Relaxed structures: LaAg2SnGe

Films of LaAg2SnGe with (100) faces were cut to different thicknesses. Each has the bulk's composition, and bare surfaces. The in-plane lattice was held at the bulk's, and all atoms relaxed.

LaAg2SnGe (I4mm), relaxed in PBEsol (VASP):
{"group": "I4mm", "cell": {"a": 4.4, "c": 11.338}, "sites": [["Ag", "4b", 0, 0.5, 0.266], ["Ge", "2a", 0, 0, 0.391], ["La", "2a", 0, 0, 0.9997], ["Sn", "2a", 0, 0, 0.6218]]}

The (100) surface of LaAg2SnGe (I4mm), 4.4 Å film, relaxed in r2SCAN (VASP):
10
Lattice="11.4838 0 0 0 4.452 0 0 0 15.2073" pbc="T T F"
Sn 1.326 2.226 5.905
Ag 2.99 0 6.219
Ge 10.127 2.226 6.812
Ag 8.723 0 6.993
La 6.055 2.226 7.012
La 0.313 0 8.195
Ag 2.981 2.226 8.214
Ge 4.385 0 8.396
Ag 8.732 2.226 8.989
Sn 7.068 0 9.302

The (100) surface of LaAg2SnGe (I4mm), 4.4 Å film, relaxed in PBEsol (VASP):
10
Lattice="11.3398 0 0 0 4.4001 0 0 0 15.2073" pbc="T T F"
Sn 1.389 2.2 5.955
Ag 3.015 0 6.334
Ge 9.984 2.2 6.669
Ag 8.577 0 6.879
La 5.889 2.2 7.044
La 0.219 0 8.163
Ag 2.907 2.2 8.328
Ge 4.314 0 8.538
Ag 8.684 2.2 8.873
Sn 7.059 0 9.252

The (100) surface of LaAg2SnGe (I4mm), 6.6 Å film, relaxed in r2SCAN (VASP):
15
Lattice="11.4838 0 0 0 4.452 0 0 0 17.4145" pbc="T T F"
Sn 1.442 2.226 6.033
Ge 10.344 2.226 6.471
Ag 9.025 0 6.562
Ag 2.886 0 6.721
La 5.557 2.226 6.808
La 0.068 0 8.707
Ge 4.543 0 8.707
Sn 7.22 0 8.707
Ag 2.681 2.226 8.707
Ag 8.9 2.226 8.707
La 5.557 2.226 10.607
Ag 2.886 0 10.693
Ag 9.025 0 10.852
Ge 10.344 2.226 10.944
Sn 1.442 2.226 11.381

The (100) surface of LaAg2SnGe (I4mm), 6.6 Å film, relaxed in PBEsol (VASP):
15
Lattice="11.3398 0 0 0 4.4001 0 0 0 17.4145" pbc="T T F"
Sn 1.438 2.2 6.052
Ge 10.192 2.2 6.485
Ag 8.884 0 6.589
Ag 2.877 0 6.7
La 5.495 2.2 6.805
La 0.088 0 8.707
Ge 4.452 0 8.707
Sn 7.115 0 8.707
Ag 2.688 2.2 8.707
Ag 8.78 2.2 8.707
La 5.495 2.2 10.61
Ag 2.877 0 10.714
Ag 8.884 0 10.826
Ge 10.192 2.2 10.929
Sn 1.438 2.2 11.362

The (100) surface of LaAg2SnGe (I4mm), 8.8 Å film, relaxed in r2SCAN (VASP):
20
Lattice="11.4838 0 0 0 4.452 0 0 0 19.6218" pbc="T T F"
Sn 1.592 2.226 6.174
Ag 9.263 0 6.499
Ge 10.519 2.226 6.49
Ag 2.907 0 6.848
La 5.172 2.226 6.763
Sn 7.088 0 8.303
Ag 8.769 2.226 8.5
La 0.121 0 8.754
Ge 4.46 0 8.887
Ag 2.809 2.226 8.95
Ag 8.551 0 10.671
Ge 10.202 2.226 10.735
La 5.863 2.226 10.868
Ag 3.027 0 11.122
Sn 1.346 2.226 11.319
Ag 8.649 2.226 12.773
La 10.914 0 12.859
Ge 4.777 0 13.131
Ag 3.521 2.226 13.122
Sn 7.334 0 13.448

The (100) surface of LaAg2SnGe (I4mm), 8.8 Å film, relaxed in PBEsol (VASP):
20
Lattice="11.3398 0 0 0 4.4001 0 0 0 19.6218" pbc="T T F"
Sn 1.576 2.2 6.204
Ag 9.1 0 6.546
Ge 10.352 2.2 6.484
Ag 2.91 0 6.837
La 5.158 2.2 6.779
Sn 6.995 0 8.37
Ag 8.661 2.2 8.507
La 0.125 0 8.769
Ge 4.375 0 8.909
Ag 2.788 2.2 8.918
Ag 8.457 0 10.704
Ge 10.045 2.2 10.712
La 5.795 2.2 10.853
Ag 2.991 0 11.115
Sn 1.325 2.2 11.252
La 10.828 0 12.843
Ag 8.579 2.2 12.785
Ge 4.682 0 13.138
Ag 3.43 2.2 13.075
Sn 7.246 0 13.418
